Relaxed structures: Al2O3

In Al2O3, one Al atom in 16 was replaced by Ga, Sn or W. All runs used one cell of 40 atoms, in which the atoms and the lattice relaxed.

Ga substituting for Al in Al2O3 (R-3c), 1 in 16, relaxed in PBE (VASP):
{"group": "R3", "cell": {"a": 9.649, "c": 13.153}, "sites": [["Al", "3a", 0, 0, 0.1484], ["Al", "3a", 0, 0, 0.6476], ["Al", "3a", 0, 0, 0.8518], ["Al", "9b", 0.0004, 0.5007, 0.8523], ["Al", "9b", 0.0018, 0.5008, 0.6475], ["Al", "9b", 0.1665, 0.8331, 0.6859], ["Al", "9b", 0.1673, 0.3356, 0.4819], ["Ga", "3a", 0, 0, 0.3571], ["O", "9b", 0.0007, 0.8478, 0.75], ["O", "9b", 0.0133, 0.8342, 0.083], ["O", "9b", 0.0137, 0.18, 0.5828], ["O", "9b", 0.0139, 0.6801, 0.5839], ["O", "9b", 0.014, 0.3344, 0.0825], ["O", "9b", 0.1571, 0.0022, 0.2475], ["O", "9b", 0.1598, 0.6805, 0.0848], ["O", "9b", 0.1674, 0.4866, 0.583]]}

Sn substituting for Al in Al2O3 (R-3c), 1 in 16, spin-polarized, relaxed in PBE (VASP):
{"group": "R3", "cell": {"a": 9.764, "c": 13.221}, "sites": [["Al", "3a", 0, 0, 0.1476], ["Al", "3a", 0, 0, 0.6462], ["Al", "3a", 0, 0, 0.8503], ["Al", "9b", 0.0032, 0.5041, 0.8534], ["Al", "9b", 0.0083, 0.5041, 0.6473], ["Al", "9b", 0.1659, 0.8323, 0.6869], ["Al", "9b", 0.1699, 0.3412, 0.4828], ["O", "9b", 0.0029, 0.8511, 0.7495], ["O", "9b", 0.0105, 0.8377, 0.0823], ["O", "9b", 0.0133, 0.1793, 0.5804], ["O", "9b", 0.0147, 0.3358, 0.0806], ["O", "9b", 0.0165, 0.6802, 0.5855], ["O", "9b", 0.137, 0.6816, 0.0865], ["O", "9b", 0.1626, 0.0055, 0.245], ["O", "9b", 0.169, 0.4872, 0.5818], ["Sn", "3a", 0, 0, 0.3696]]}

W substituting for Al in Al2O3 (R-3c), 1 in 16, spin-polarized, relaxed in PBE (VASP):
{"group": "R3", "cell": {"a": 9.711, "c": 13.23}, "sites": [["Al", "3a", 0, 0, 0.1433], ["Al", "3a", 0, 0, 0.6469], ["Al", "3a", 0, 0, 0.851], ["Al", "9b", 0.0011, 0.5012, 0.3529], ["Al", "9b", 0.0062, 0.5026, 0.6486], ["Al", "9b", 0.1656, 0.8309, 0.1862], ["Al", "9b", 0.168, 0.3377, 0.4826], ["O", "9b", 0.0013, 0.849, 0.7503], ["O", "9b", 0.0116, 0.8353, 0.0825], ["O", "9b", 0.0138, 0.6787, 0.5858], ["O", "9b", 0.0142, 0.3348, 0.0817], ["O", "9b", 0.0146, 0.1803, 0.5828], ["O", "9b", 0.1506, 0.6813, 0.0883], ["O", "9b", 0.1637, 0.0036, 0.2448], ["O", "9b", 0.1688, 0.4869, 0.5828], ["W", "3a", 0, 0, 0.3513]]}
